Relaxed structures: Ga2Al3N5

In Ga2Al3N5, every Al atom was replaced by Sc or In. Each began in the structure of Ga2Al3N5, and the atoms and the lattice relaxed within its symmetry.

Ga2Al3N5 (I4/mmm), relaxed in HSE06 (VASP):
{"group": "I4/mmm", "cell": {"a": 2.906, "c": 20.568}, "sites": [["Al", "2b", 0, 0, 0.5], ["Al", "4e", 0, 0, 0.2991], ["Ga", "4e", 0, 0, 0.101], ["N", "2a", 0, 0, 0], ["N", "4e", 0, 0, 0.2019], ["N", "4e", 0, 0, 0.3993]]}

Ga2Al3N5 (I4/mmm), relaxed in PBEsol (VASP):
{"group": "I4/mmm", "cell": {"a": 2.914, "c": 20.627}, "sites": [["Al", "2b", 0, 0, 0.5], ["Al", "4e", 0, 0, 0.2993], ["Ga", "4e", 0, 0, 0.1009], ["N", "2a", 0, 0, 0], ["N", "4e", 0, 0, 0.2019], ["N", "4e", 0, 0, 0.3993]]}

Ga2Al3N5 (I4/mmm), relaxed in OFR2 (VASP):
{"group": "I4/mmm", "cell": {"a": 2.914, "c": 20.626}, "sites": [["Al", "2b", 0, 0, 0.5], ["Al", "4e", 0, 0, 0.2993], ["Ga", "4e", 0, 0, 0.101], ["N", "2a", 0, 0, 0], ["N", "4e", 0, 0, 0.2019], ["N", "4e", 0, 0, 0.3993]]}

Ga2Sc3N5 (I4/mmm), unstable to distortion according to a learned potential, relaxed in HSE06 (VASP):
{"group": "I4/mmm", "cell": {"a": 3.122, "c": 21.938}, "sites": [["Ga", "4e", 0, 0, 0.0995], ["N", "2a", 0, 0, 0], ["N", "4e", 0, 0, 0.1976], ["N", "4e", 0, 0, 0.4008], ["Sc", "2b", 0, 0, 0.5], ["Sc", "4e", 0, 0, 0.3027]]}

Ga2Sc3N5 (I4/mmm), unstable to distortion according to a learned potential, relaxed in OFR2 (VASP):
{"group": "I4/mmm", "cell": {"a": 3.119, "c": 21.951}, "sites": [["Ga", "4e", 0, 0, 0.0996], ["N", "2a", 0, 0, 0], ["N", "4e", 0, 0, 0.1981], ["N", "4e", 0, 0, 0.4006], ["Sc", "2b", 0, 0, 0.5], ["Sc", "4e", 0, 0, 0.3024]]}

Ga2In3N5 (I4/mmm), unstable to distortion according to a learned potential, relaxed in HSE06 (VASP):
{"group": "I4/mmm", "cell": {"a": 3.19, "c": 22.395}, "sites": [["Ga", "4e", 0, 0, 0.0982], ["In", "2b", 0, 0, 0.5], ["In", "4e", 0, 0, 0.3031], ["N", "2a", 0, 0, 0], ["N", "4e", 0, 0, 0.1946], ["N", "4e", 0, 0, 0.4014]]}

Ga2In3N5 (I4/mmm), unstable to distortion according to a learned potential, relaxed in PBEsol (VASP):
{"group": "I4/mmm", "cell": {"a": 3.196, "c": 22.456}, "sites": [["Ga", "4e", 0, 0, 0.0983], ["In", "2b", 0, 0, 0.5], ["In", "4e", 0, 0, 0.3029], ["N", "2a", 0, 0, 0], ["N", "4e", 0, 0, 0.1946], ["N", "4e", 0, 0, 0.4014]]}

Ga2In3N5 (I4/mmm), unstable to distortion according to a learned potential, relaxed in r2SCAN (VASP):
{"group": "I4/mmm", "cell": {"a": 3.202, "c": 22.481}, "sites": [["Ga", "4e", 0, 0, 0.0981], ["In", "2b", 0, 0, 0.5], ["In", "4e", 0, 0, 0.3031], ["N", "2a", 0, 0, 0], ["N", "4e", 0, 0, 0.1945], ["N", "4e", 0, 0, 0.4015]]}

Ga2In3N5 (I4/mmm), unstable to distortion according to a learned potential, relaxed in OFR2 (VASP):
{"group": "I4/mmm", "cell": {"a": 3.201, "c": 22.474}, "sites": [["Ga", "4e", 0, 0, 0.0984], ["In", "2b", 0, 0, 0.5], ["In", "4e", 0, 0, 0.303], ["N", "2a", 0, 0, 0], ["N", "4e", 0, 0, 0.1946], ["N", "4e", 0, 0, 0.4014]]}

Ga2Sc3N5 (I4/mmm), held on the lattice of Ga2Al3N5, relaxed in HSE06 (VASP):
{"group": "I4/mmm", "cell": {"a": 2.906, "c": 20.568}, "sites": [["Ga", "4e", 0, 0, 0.0994], ["N", "2a", 0, 0, 0], ["N", "4e", 0, 0, 0.1982], ["N", "4e", 0, 0, 0.4005], ["Sc", "2b", 0, 0, 0.5], ["Sc", "4e", 0, 0, 0.3016]]}

Ga2Sc3N5 (I4/mmm), held on the lattice of Ga2Al3N5, relaxed in PBEsol (VASP):
{"group": "I4/mmm", "cell": {"a": 2.914, "c": 20.627}, "sites": [["Ga", "4e", 0, 0, 0.0996], ["N", "2a", 0, 0, 0], ["N", "4e", 0, 0, 0.1985], ["N", "4e", 0, 0, 0.4005], ["Sc", "2b", 0, 0, 0.5], ["Sc", "4e", 0, 0, 0.3014]]}

Ga2Sc3N5 (I4/mmm), held on the lattice of Ga2Al3N5, relaxed in r2SCAN (VASP):
{"group": "I4/mmm", "cell": {"a": 2.91, "c": 20.597}, "sites": [["Ga", "4e", 0, 0, 0.0994], ["N", "2a", 0, 0, 0], ["N", "4e", 0, 0, 0.1981], ["N", "4e", 0, 0, 0.4005], ["Sc", "2b", 0, 0, 0.5], ["Sc", "4e", 0, 0, 0.3015]]}

Ga2Sc3N5 (I4/mmm), held on the lattice of Ga2Al3N5, relaxed in OFR2 (VASP):
{"group": "I4/mmm", "cell": {"a": 2.915, "c": 20.626}, "sites": [["Ga", "4e", 0, 0, 0.0994], ["N", "2a", 0, 0, 0], ["N", "4e", 0, 0, 0.1983], ["N", "4e", 0, 0, 0.4005], ["Sc", "2b", 0, 0, 0.5], ["Sc", "4e", 0, 0, 0.3014]]}
